Relaxed structures: GaSb

In GaSb, one Ga atom in 16 was replaced by Na, Rh or Ir. All runs used one cell of 32 atoms, in which the atoms and the lattice relaxed.

GaSb (F-43m), relaxed in HISS:
{"group": "F-43m", "cell": {"a": 6.096}, "sites": [["Ga", "4a", 0, 0, 0], ["Sb", "4d", 0.25, 0.25, 0.75]]}

Na substituting for Ga in GaSb (F-43m), 1 in 16, spin-polarized, relaxed in r2SCAN:
{"group": "I-43m", "cell": {"a": 12.338}, "sites": [["Ga", "6b", 0, 0, 0.5], ["Ga", "24g", 0.0021, 0.2523, 0.2523], ["Na", "2a", 0, 0, 0], ["Sb", "8c", 0.1345, 0.1345, 0.1345], ["Sb", "24g", 0.1229, 0.1229, 0.6262]]}

Na substituting for Ga in GaSb (F-43m), 1 in 16, spin-polarized, relaxed in PBEsol:
{"group": "I-43m", "cell": {"a": 12.291}, "sites": [["Ga", "6b", 0, 0, 0.5], ["Ga", "24g", 0.0021, 0.2525, 0.2525], ["Na", "2a", 0, 0, 0], ["Sb", "8c", 0.1345, 0.1345, 0.1345], ["Sb", "24g", 0.1229, 0.1229, 0.6263]]}

Na substituting for Ga in GaSb (F-43m), 1 in 16, spin-polarized, relaxed in r2SCAN+D3(BJ):
{"group": "I-43m", "cell": {"a": 12.27}, "sites": [["Ga", "6b", 0, 0, 0.5], ["Ga", "24g", 0.002, 0.2523, 0.2523], ["Na", "2a", 0, 0, 0], ["Sb", "8c", 0.1342, 0.1342, 0.1342], ["Sb", "24g", 0.123, 0.123, 0.6262]]}

Rh substituting for Ga in GaSb (F-43m), 1 in 16, spin-polarized, relaxed in r2SCAN:
{"group": "I-43m", "cell": {"a": 12.24}, "sites": [["Ga", "6b", 0, 0, 0.5], ["Ga", "24g", 0.0004, 0.249, 0.249], ["Rh", "2a", 0, 0, 0], ["Sb", "8c", 0.1209, 0.1209, 0.1209], ["Sb", "24g", 0.1252, 0.1252, 0.6254]]}

Rh substituting for Ga in GaSb (F-43m), 1 in 16, spin-polarized, relaxed in PBEsol (doubtful):
{"group": "I-43m", "cell": {"a": 12.195}, "sites": [["Ga", "6b", 0, 0, 0.5], ["Ga", "24g", 0.0006, 0.2487, 0.2487], ["Rh", "2a", 0, 0, 0], ["Sb", "8c", 0.1195, 0.1195, 0.1195], ["Sb", "24g", 0.1253, 0.1253, 0.6256]]}

Rh substituting for Ga in GaSb (F-43m), 1 in 16, spin-polarized, relaxed in r2SCAN+D3(BJ):
{"group": "I-43m", "cell": {"a": 12.175}, "sites": [["Ga", "6b", 0, 0, 0.5], ["Ga", "24g", 0.0005, 0.2491, 0.2491], ["Rh", "2a", 0, 0, 0], ["Sb", "8c", 0.1211, 0.1211, 0.1211], ["Sb", "24g", 0.1251, 0.1251, 0.6254]]}

Ir substituting for Ga in GaSb (F-43m), 1 in 16, relaxed in r2SCAN:
{"group": "I-43m", "cell": {"a": 12.248}, "sites": [["Ga", "6b", 0, 0, 0.5], ["Ga", "24g", 0.0001, 0.2489, 0.7511], ["Ir", "2a", 0, 0, 0], ["Sb", "8c", 0.1199, 0.1199, 0.1199], ["Sb", "24g", 0.1253, 0.3746, 0.3746]]}

Ir substituting for Ga in GaSb (F-43m), 1 in 16, relaxed in PBEsol:
{"group": "I-43m", "cell": {"a": 12.204}, "sites": [["Ga", "6b", 0, 0, 0.5], ["Ga", "24g", 0, 0.2489, 0.7511], ["Ir", "2a", 0, 0, 0], ["Sb", "8c", 0.1198, 0.1198, 0.1198], ["Sb", "24g", 0.1253, 0.3747, 0.3747]]}

Ir substituting for Ga in GaSb (F-43m), 1 in 16, relaxed in r2SCAN+D3(BJ):
{"group": "I-43m", "cell": {"a": 12.182}, "sites": [["Ga", "6b", 0, 0, 0.5], ["Ga", "24g", 0.0001, 0.249, 0.249], ["Ir", "2a", 0, 0, 0], ["Sb", "8c", 0.1202, 0.1202, 0.1202], ["Sb", "24g", 0.1253, 0.1253, 0.6253]]}

Ir substituting for Ga in GaSb (F-43m), 1 in 16, relaxed in HSE06:
{"group": "I-43m", "cell": {"a": 12.261}, "sites": [["Ga", "6b", 0, 0, 0.5], ["Ga", "24g", 0.0001, 0.2488, 0.7512], ["Ir", "2a", 0, 0, 0], ["Sb", "8c", 0.1194, 0.1194, 0.1194], ["Sb", "24g", 0.1253, 0.1253, 0.6254]]}
